Rb2V4O9 (P42/m)

The starting structure is Materials Project mp-505219.

VASP relaxed the atoms and the lattice in PBE+U, with PBE PAW potentials (O, V_pv, Rb_sv), a 520 eV cutoff, Gaussian smearing of 0.05 eV, U = 3.25 eV on V d and 4×4×2 k-points along the computed cell's own vectors. r2SCAN was run once at that geometry, with no U, from the same starting spins. The spins are collinear and spin–orbit coupling is left out, so no moment has an orbital part. An atom's moment is the part within a sphere round it, so the atoms' moments needn't add up to the cell's. In a test, such moments on V to Ni lay typically 0.2 to 0.4 μB from measured ordered moments. In a test, a search of spin orders like the one below ended with antiparallel spins for three in four known antiferromagnets, and with parallel ones for seven in eight ferromagnets.

Computing times, on virtual CPUs of a shared Intel Xeon server
Method | k-points | Work | Runs | Total CPU time
PBE+U (VASP) | 4×4×2 | 1 cell of 30 atoms, relaxed | 4 | 4.4 h
r2SCAN (VASP) | 4×4×2 | 1 cell of 30 atoms, fixed geometry | 1 | 2 h
A total includes any relaxation, mostly from another method's geometry, and further runs for band edges, spin states, other properties or references, whose cells and meshes can differ.

A machine-learned potential finds that the relaxed structure, once disturbed, distorts and gains about 7 meV per atom or more. The PBE+U formation energy is against the pure elements, each relaxed by the same method but with no U on V. It includes the fitted corrections of Wang et al. (2021) that the Materials Project uses: −0.687 eV for each O and −1.700 eV for each V. In a test on known compounds, such values lay typically 0.05 eV per atom from measured enthalpies, and over 0.18 in one case of ten. It doesn't show whether the crystal is stable against other compounds.

Net spin moment of the 30-atom cell: PBE+U gives 8.00 μB, r2SCAN gives 8.00 μB
Formation energy: PBE+U gives −2.461 eV/atom
Volume: PBE+U gives 16.99 Å³ per atom

In PBE+U the state given has parallel spins, and a gap at the computed k-points. Its spins started with sizes of 3 μB on V. The crystal was first relaxed from a start with parallel spins, and two other patterns of signs were then tried at that geometry. The first state is the one given. The nearest other had antiparallel spins that cancel, and lay 2 meV per atom of V above it. So small a difference leaves the true order open. The relaxation kept the symmetry of the atoms and their starting spins. Any distortions of under 0.02 Å were then averaged out.

The crystal is tetragonal (P42/m). Its 30-atom cell in JSON:
{"lattice_angstrom": [[5.789, 0.0, 0.0], [0.0, 5.789, 0.0], [0.0, 0.0, 15.21]], "species": ["O", "O", "O", "O", "O", "O", "O", "O", "O", "O", "O", "O", "O", "O", "O", "O", "O", "O", "V", "V", "V", "V", "V", "V", "V", "V", "Rb", "Rb", "Rb", "Rb"], "fractional": [[0.0, 0.0, 0.25], [0.0, 0.0, 0.75], [0.2284, 0.2276, 0.0973], [0.7724, 0.2284, 0.5973], [0.2276, 0.7716, 0.5973], [0.7716, 0.7724, 0.0973], [0.7716, 0.7724, 0.9027], [0.2276, 0.7716, 0.4027], [0.7724, 0.2284, 0.4027], [0.2284, 0.2276, 0.9027], [0.1824, 0.3787, 0.2866], [0.6213, 0.1824, 0.7866], [0.3787, 0.8176, 0.7866], [0.8176, 0.6213, 0.2866], [0.8176, 0.6213, 0.7134], [0.3787, 0.8176, 0.2134], [0.6213, 0.1824, 0.2134], [0.1824, 0.3787, 0.7134], [0.2868, 0.1482, 0.2005], [0.8518, 0.2868, 0.7005], [0.1482, 0.7132, 0.7005], [0.7132, 0.8518, 0.2005], [0.7132, 0.8518, 0.7995], [0.1482, 0.7132, 0.2995], [0.8518, 0.2868, 0.2995], [0.2868, 0.1482, 0.7995], [0.2652, 0.2426, 0.5], [0.7574, 0.2652, 0.0], [0.2426, 0.7348, 0.0], [0.7348, 0.7574, 0.5]]}

Spin moments in μB, in the same order of atoms:
PBE+U: −0.02 −0.02 −0.09 −0.09 −0.09 −0.09 −0.09 −0.09 −0.09 −0.09 −0.02 −0.02 −0.02 −0.02 −0.02 −0.02 −0.02 −0.02 1.07 1.07 1.07 1.07 1.07 1.07 1.07 1.07 0.00 0.00 0.00 0.00
r2SCAN: −0.01 −0.01 −0.10 −0.10 −0.10 −0.10 −0.10 −0.10 −0.10 −0.10 −0.01 −0.01 −0.01 −0.01 −0.01 −0.01 −0.01 −0.01 1.05 1.05 1.05 1.05 1.05 1.05 1.05 1.05 0.00 0.00 0.00 0.00